Relaxed structures: TiS

In TiS, one Ti atom in 18 was replaced by Sc, Cu or Au. All runs used one cell of 36 atoms, in which the atoms and the lattice relaxed.

Sc substituting for Ti in TiS (P-6m2), 1 in 18, relaxed in r2SCAN:
{"group": "R3m", "cell": {"a": 9.833, "c": 19.352}, "sites": [["S", "9b", 0.2206, 0.4412, 0.7518], ["S", "9b", 0.2206, 0.4412, 0.5818], ["S", "9b", 0.2216, 0.1108, 0.5831], ["S", "9b", 0.2219, 0.4438, 0.9169], ["S", "9b", 0.2221, 0.1111, 0.75], ["S", "9b", 0.2222, 0.4443, 0.0832], ["Sc", "3a", 0, 0, 0.0001], ["Ti", "3a", 0, 0, 0.1674], ["Ti", "3a", 0, 0, 0.3332], ["Ti", "3a", 0, 0, 0.4995], ["Ti", "3a", 0, 0, 0.6667], ["Ti", "3a", 0, 0, 0.8331], ["Ti", "18c", 0.0003, 0.3327, 0.5], ["Ti", "18c", 0.0019, 0.3334, 0.3333]]}

Sc substituting for Ti in TiS (P-6m2), 1 in 18, relaxed in PBEsol:
{"group": "R3m", "cell": {"a": 9.699, "c": 19.181}, "sites": [["S", "9b", 0.2205, 0.441, 0.7518], ["S", "9b", 0.2205, 0.441, 0.5818], ["S", "9b", 0.2215, 0.1108, 0.5831], ["S", "9b", 0.2218, 0.4437, 0.9169], ["S", "9b", 0.2221, 0.111, 0.7501], ["S", "9b", 0.2221, 0.4442, 0.0831], ["Sc", "3a", 0, 0, 0.0001], ["Ti", "3a", 0, 0, 0.1672], ["Ti", "3a", 0, 0, 0.3332], ["Ti", "3a", 0, 0, 0.4995], ["Ti", "3a", 0, 0, 0.6668], ["Ti", "3a", 0, 0, 0.8333], ["Ti", "18c", 0.0003, 0.3326, 0.5], ["Ti", "18c", 0.002, 0.3338, 0.3333]]}

Cu substituting for Ti in TiS (P-6m2), 1 in 18, relaxed in r2SCAN:
{"group": "R3m", "cell": {"a": 9.837, "c": 19.223}, "sites": [["Cu", "3a", 0, 0, 0.001], ["S", "9b", 0.2204, 0.4408, 0.7522], ["S", "9b", 0.2204, 0.4408, 0.5811], ["S", "9b", 0.2214, 0.1107, 0.7498], ["S", "9b", 0.2219, 0.4438, 0.0828], ["S", "9b", 0.2222, 0.1111, 0.5832], ["S", "9b", 0.2222, 0.4443, 0.9173], ["Ti", "3a", 0, 0, 0.1651], ["Ti", "3a", 0, 0, 0.3334], ["Ti", "3a", 0, 0, 0.4997], ["Ti", "3a", 0, 0, 0.6664], ["Ti", "3a", 0, 0, 0.835], ["Ti", "18c", 0.0012, 0.3334, 0.5], ["Ti", "18c", 0.0019, 0.3348, 0.3333]]}

Cu substituting for Ti in TiS (P-6m2), 1 in 18, relaxed in PBEsol:
{"group": "R3m", "cell": {"a": 9.698, "c": 19.062}, "sites": [["Cu", "3a", 0, 0, 0.0009], ["S", "9b", 0.2205, 0.441, 0.7523], ["S", "9b", 0.2206, 0.4413, 0.581], ["S", "9b", 0.2216, 0.1108, 0.7497], ["S", "9b", 0.222, 0.444, 0.0829], ["S", "9b", 0.2221, 0.4443, 0.9173], ["S", "9b", 0.2222, 0.4444, 0.25], ["Ti", "3a", 0, 0, 0.1654], ["Ti", "3a", 0, 0, 0.3334], ["Ti", "3a", 0, 0, 0.4998], ["Ti", "3a", 0, 0, 0.6665], ["Ti", "3a", 0, 0, 0.8346], ["Ti", "18c", 0, 0.3345, 0.1667], ["Ti", "18c", 0.0005, 0.3324, 0.6667]]}

Au substituting for Ti in TiS (P-6m2), 1 in 18, relaxed in r2SCAN:
{"group": "R3m", "cell": {"a": 9.882, "c": 19.284}, "sites": [["Au", "3a", 0, 0, 0.0008], ["S", "9b", 0.216, 0.432, 0.7555], ["S", "9b", 0.2162, 0.4324, 0.5779], ["S", "9b", 0.2216, 0.1108, 0.7495], ["S", "9b", 0.2218, 0.1109, 0.2508], ["S", "9b", 0.2219, 0.1109, 0.5838], ["S", "9b", 0.2222, 0.4444, 0.0825], ["Ti", "3a", 0, 0, 0.1641], ["Ti", "3a", 0, 0, 0.3332], ["Ti", "3a", 0, 0, 0.4997], ["Ti", "3a", 0, 0, 0.6666], ["Ti", "3a", 0, 0, 0.836], ["Ti", "18c", 0.0002, 0.3306, 0.4999], ["Ti", "18c", 0.0007, 0.3319, 0.6666]]}

Au substituting for Ti in TiS (P-6m2), 1 in 18, relaxed in PBEsol:
{"group": "R3m", "cell": {"a": 9.747, "c": 19.111}, "sites": [["Au", "3a", 0, 0, 0.0007], ["S", "9b", 0.2158, 0.4317, 0.7554], ["S", "9b", 0.2162, 0.4323, 0.578], ["S", "9b", 0.2218, 0.1109, 0.2506], ["S", "9b", 0.2218, 0.1109, 0.7496], ["S", "9b", 0.2219, 0.1109, 0.584], ["S", "9b", 0.222, 0.111, 0.4158], ["Ti", "3a", 0, 0, 0.1641], ["Ti", "3a", 0, 0, 0.3331], ["Ti", "3a", 0, 0, 0.4998], ["Ti", "3a", 0, 0, 0.6668], ["Ti", "3a", 0, 0, 0.8359], ["Ti", "18c", 0.0001, 0.3305, 0.4999], ["Ti", "18c", 0.0005, 0.3353, 0.3333]]}
